Computed properties of CaPb4Se5 (I4/m)

CaPb4Se5 was modelled from CaPb4S5 (I4/m) by replacing S by Se.

Structure relaxed by HSE06 in the program VASP. Relaxed separately: r2SCAN (VASP), the machine-learned potential PET-OMat-S and PBEsol (VASP).

Computing times, on virtual CPUs of a shared Intel Xeon server
Method | k-points | One run
HSE06 (VASP) | 2×2×2 | 7.5 min on 2 CPUs
PBEsol (VASP) | 5×5×5 | 3.2 min on 1 CPU
r2SCAN (VASP) | 5×5×5 | 4.4 min on 2 CPUs
PET-OMat-S | n/a | under 1 s on 1 CPU
One run is the wall time to compute the 10-atom cell from scratch, at fixed geometry with those k-points, plus any analysis of its bands, orbitals and charges, which differs between methods. Semilocal runs correct the energies, forces and stresses of HSE06 (VASP) for a coarse k-mesh, and a single run's time leaves them out.

Spin-orbit coupling is left out of the properties listed below, though the crystal holds Pb. Optical values are for the mean permittivity over polarisations, from direct transitions, broadened by 0.1 eV or more, and lack excitons, local fields and phonons. They have a k-mesh of their own (8×8×8), which can leave them a few per cent off. For HSE06 they come from its own bands, often on a coarser mesh. The onset of absorption is not the band gap. In tests on known crystals, it was typically 23% too low in PBEsol and 8% too low in r2SCAN, but 9% too high with the hybrid HSE06. In tests on transparent crystals, the index at 589 nm was typically 11% too high in PBEsol and 6% too high in r2SCAN, and 3 or 4% off with the hybrid HSE06. In tests on known crystals, the index and extinction at 193 nm were typically 0.1 off, and at times 0.6. A method whose gap is too narrow can find absorption in a crystal that is really transparent at that wavelength. The HSE06 k-mesh is coarse, which can put its gap about 0.1 eV off.

Tetragonal, I4/m (No. 87), with a = 9.690 Å, c = 6.149 Å
Se 2b (0, 0, 1/2), 8h (0.292, 0.099, 0)
Ca 2a (0, 0, 0)
Pb 8h (0.201, 0.398, 0)

Ca has 6 Se at 2.99 to 3.07 Å; Pb has 6 Se at 3.03 to 3.16 Å.

At 0 K, PET-OMat-S finds no imaginary vibration in a supercell of 80 atoms.

Property | HSE06 | r2SCAN | PET-OMat-S | PBEsol
Band gap (eV) | 1.52 | 1.32 | n/a | 0.88
Formation energy (eV/atom) | −0.924 | −1.003 | −0.851 | −0.833
Volume per atom (Å³) | 28.87 | 28.95 | 29.39 | 27.94
Onset of strong absorption (10 per μm), in eV | 2.14 | 1.84 | n/a | 1.40
Reflectance at 589 nm (%) | 39.7 | 43.0 | n/a | 52.1
Refractive index at 589 nm | 4.37 | 4.70 | n/a | 5.51
Extinction coefficient at 193 nm | 1.79 | 2.06 | n/a | 1.83
Bulk modulus (GPa) | n/a | n/a | 46 | n/a
Harmonic-mean electron mass (m_e) | n/a | 0.239 | n/a | 0.215
Harmonic-mean hole mass (m_e) | n/a | 0.30 | n/a | 0.26

In HSE06 the gap is indirect; the conduction edge is mainly Pb p and Se s.